Relaxed structures: Pt4S3Se5

The S and Se atoms of Pt4S3Se5 were arranged in different patterns on the sites that they share. All patterns used one cell of 12 atoms with 8 of these sites, and the atoms and the lattice relaxed.

Pt4S3Se5 (P3m1), P3m1 order with 25% unlike pairs, relaxed in r2SCAN+D3(BJ) (VASP):
{"group": "P3m1", "cell": {"a": 3.66, "c": 20.773}, "sites": [["Pt", "1b", "1/3", "2/3", 0.0029], ["Pt", "1b", "1/3", "2/3", 0.2483], ["Pt", "1b", "1/3", "2/3", 0.4934], ["Pt", "1b", "1/3", "2/3", 0.7573], ["S", "1a", 0, 0, 0.9467], ["S", "1c", "2/3", "1/3", 0.0591], ["S", "1c", "2/3", "1/3", 0.3055], ["Se", "1a", 0, 0, 0.1851], ["Se", "1a", 0, 0, 0.4294], ["Se", "1a", 0, 0, 0.693], ["Se", "1c", "2/3", "1/3", 0.5578], ["Se", "1c", "2/3", "1/3", 0.8214]]}

Pt4S3Se5 (P3m1), P3m1 order with 25% unlike pairs, relaxed in rev-vdW-DF2 (VASP):
{"group": "P3m1", "cell": {"a": 3.71, "c": 19.686}, "sites": [["Pt", "1b", "1/3", "2/3", 0.0025], ["Pt", "1b", "1/3", "2/3", 0.2487], ["Pt", "1b", "1/3", "2/3", 0.4949], ["Pt", "1b", "1/3", "2/3", 0.756], ["S", "1a", 0, 0, 0.9433], ["S", "1c", "2/3", "1/3", 0.0616], ["S", "1c", "2/3", "1/3", 0.3088], ["Se", "1a", 0, 0, 0.1821], ["Se", "1a", 0, 0, 0.4273], ["Se", "1a", 0, 0, 0.6884], ["Se", "1c", "2/3", "1/3", 0.5625], ["Se", "1c", "2/3", "1/3", 0.8237]]}

Pt4S3Se5 (P3m1), P3m1 order with 38% unlike pairs, relaxed in r2SCAN+D3(BJ) (VASP):
{"group": "P3m1", "cell": {"a": 3.662, "c": 20.696}, "sites": [["Pt", "1b", "1/3", "2/3", 0.0016], ["Pt", "1b", "1/3", "2/3", 0.2655], ["Pt", "1b", "1/3", "2/3", 0.5112], ["Pt", "1b", "1/3", "2/3", 0.7561], ["S", "1a", 0, 0, 0.9442], ["S", "1c", "2/3", "1/3", 0.3228], ["S", "1c", "2/3", "1/3", 0.5686], ["Se", "1a", 0, 0, 0.2019], ["Se", "1a", 0, 0, 0.4479], ["Se", "1a", 0, 0, 0.6919], ["Se", "1c", "2/3", "1/3", 0.0651], ["Se", "1c", "2/3", "1/3", 0.8204]]}

Pt4S3Se5 (P3m1), P3m1 order with 38% unlike pairs, relaxed in rev-vdW-DF2 (VASP):
{"group": "P3m1", "cell": {"a": 3.711, "c": 19.679}, "sites": [["Pt", "1b", "1/3", "2/3", 0.0027], ["Pt", "1b", "1/3", "2/3", 0.2647], ["Pt", "1b", "1/3", "2/3", 0.5108], ["Pt", "1b", "1/3", "2/3", 0.7564], ["S", "1a", 0, 0, 0.9424], ["S", "1c", "2/3", "1/3", 0.3249], ["S", "1c", "2/3", "1/3", 0.5709], ["Se", "1a", 0, 0, 0.1979], ["Se", "1a", 0, 0, 0.4442], ["Se", "1a", 0, 0, 0.689], ["Se", "1c", "2/3", "1/3", 0.0694], ["Se", "1c", "2/3", "1/3", 0.8239]]}

Pt4S3Se5 (P3m1), P3m1 order with 12% unlike pairs, relaxed in r2SCAN+D3(BJ) (VASP):
{"group": "P3m1", "cell": {"a": 3.657, "c": 20.903}, "sites": [["Pt", "1b", "1/3", "2/3", 0.0031], ["Pt", "1b", "1/3", "2/3", 0.2473], ["Pt", "1b", "1/3", "2/3", 0.5104], ["Pt", "1b", "1/3", "2/3", 0.7735], ["S", "1a", 0, 0, 0.9473], ["S", "1c", "2/3", "1/3", 0.0589], ["S", "1c", "2/3", "1/3", 0.8303], ["Se", "1a", 0, 0, 0.1836], ["Se", "1a", 0, 0, 0.4465], ["Se", "1a", 0, 0, 0.7105], ["Se", "1c", "2/3", "1/3", 0.3113], ["Se", "1c", "2/3", "1/3", 0.5744]]}

Pt4S3Se5 (P3m1), P3m1 order with 12% unlike pairs, relaxed in rev-vdW-DF2 (VASP):
{"group": "P3m1", "cell": {"a": 3.706, "c": 19.8}, "sites": [["Pt", "1b", "1/3", "2/3", 0.0039], ["Pt", "1b", "1/3", "2/3", 0.2491], ["Pt", "1b", "1/3", "2/3", 0.5101], ["Pt", "1b", "1/3", "2/3", 0.7715], ["S", "1a", 0, 0, 0.9451], ["S", "1c", "2/3", "1/3", 0.0625], ["S", "1c", "2/3", "1/3", 0.8313], ["Se", "1a", 0, 0, 0.1818], ["Se", "1a", 0, 0, 0.4426], ["Se", "1a", 0, 0, 0.7052], ["Se", "1c", "2/3", "1/3", 0.3165], ["Se", "1c", "2/3", "1/3", 0.5776]]}
